Relaxed structures: SnGeSSe

Biaxial strain was applied to SnGeSSe in the (0001) plane. Positive strain is tensile. The atoms and the rest of the lattice relaxed, so that the only stress is the imposed one.

SnGeSSe (R3m), relaxed in MS0 (VASP):
{"group": "R3m", "cell": {"a": 3.996, "c": 20.726}, "sites": [["Ge", "3a", 0, 0, 0.9949], ["S", "3a", 0, 0, 0.7529], ["Se", "3a", 0, 0, 0.2624], ["Sn", "3a", 0, 0, 0.4897]]}

SnGeSSe (R3m), +1.5% biaxial strain in the (0001) plane, relaxed in r2SCAN (VASP):
{"group": "R3m", "cell": {"a": 4.04, "c": 20.995}, "sites": [["Ge", "3a", 0, 0, 0.0065], ["S", "3a", 0, 0, 0.2453], ["Se", "3a", 0, 0, 0.7358], ["Sn", "3a", 0, 0, 0.5124]]}

SnGeSSe (R3m), +1.5% biaxial strain in the (0001) plane, relaxed in MS0 (VASP):
{"group": "R3m", "cell": {"a": 4.072, "c": 20.236}, "sites": [["Ge", "3a", 0, 0, 0.9946], ["S", "3a", 0, 0, 0.7531], ["Se", "3a", 0, 0, 0.2619], ["Sn", "3a", 0, 0, 0.4905]]}

SnGeSSe (R3m), +3% biaxial strain in the (0001) plane, relaxed in r2SCAN (VASP):
{"group": "R3m", "cell": {"a": 4.1, "c": 20.522}, "sites": [["Ge", "3a", 0, 0, 0.9938], ["S", "3a", 0, 0, 0.7545], ["Se", "3a", 0, 0, 0.2637], ["Sn", "3a", 0, 0, 0.488]]}

SnGeSSe (R3m), +3% biaxial strain in the (0001) plane, relaxed in MS0 (VASP):
{"group": "R3m", "cell": {"a": 4.132, "c": 19.736}, "sites": [["Ge", "3a", 0, 0, 0.0041], ["S", "3a", 0, 0, 0.2479], ["Se", "3a", 0, 0, 0.7385], ["Sn", "3a", 0, 0, 0.5096]]}

SnGeSSe (R3m), +4.5% biaxial strain in the (0001) plane, relaxed in r2SCAN (VASP):
{"group": "R3m", "cell": {"a": 4.16, "c": 20.103}, "sites": [["Ge", "3a", 0, 0, 0.9942], ["S", "3a", 0, 0, 0.7543], ["Se", "3a", 0, 0, 0.2632], ["Sn", "3a", 0, 0, 0.4883]]}

SnGeSSe (R3m), +4.5% biaxial strain in the (0001) plane, relaxed in PBEsol (Quantum ESPRESSO):
{"group": "R3m", "cell": {"a": 4.158, "c": 18.91}, "sites": [["Ge", "3a", 0, 0, 0.9997], ["S", "3a", 0, 0, 0.7486], ["Se", "3a", 0, 0, 0.2594], ["Sn", "3a", 0, 0, 0.4924]]}

SnGeSSe (R3m), +4.5% biaxial strain in the (0001) plane, relaxed in MS0 (VASP):
{"group": "R3m", "cell": {"a": 4.192, "c": 19.478}, "sites": [["Ge", "3a", 0, 0, 0.0041], ["S", "3a", 0, 0, 0.2477], ["Se", "3a", 0, 0, 0.7386], ["Sn", "3a", 0, 0, 0.5096]]}

SnGeSSe (R3m), +4.5% biaxial strain in the (0001) plane, other dimensions held, relaxed in r2SCAN (VASP):
{"group": "R3m", "cell": {"a": 4.16, "c": 21.563}, "sites": [["Ge", "3a", 0, 0, 0.9912], ["S", "3a", 0, 0, 0.7574], ["Se", "3a", 0, 0, 0.2661], ["Sn", "3a", 0, 0, 0.4854]]}

SnGeSSe (R3m), +4.5% biaxial strain in the (0001) plane, other dimensions held, relaxed in PBEsol (Quantum ESPRESSO) (doubtful: it relaxed to a cell whose proportions differ from the given one's by over 8%):
{"group": "R3m", "cell": {"a": 4.158, "c": 19.896}, "sites": [["Ge", "3a", 0, 0, 0.9962], ["S", "3a", 0, 0, 0.7521], ["Se", "3a", 0, 0, 0.2622], ["Sn", "3a", 0, 0, 0.4895]]}

SnGeSSe (R3m), +4.5% biaxial strain in the (0001) plane, other dimensions held, relaxed in MS0 (VASP):
{"group": "R3m", "cell": {"a": 4.192, "c": 20.308}, "sites": [["Ge", "3a", 0, 0, 0.0062], ["S", "3a", 0, 0, 0.2454], ["Se", "3a", 0, 0, 0.7366], ["Sn", "3a", 0, 0, 0.5118]]}
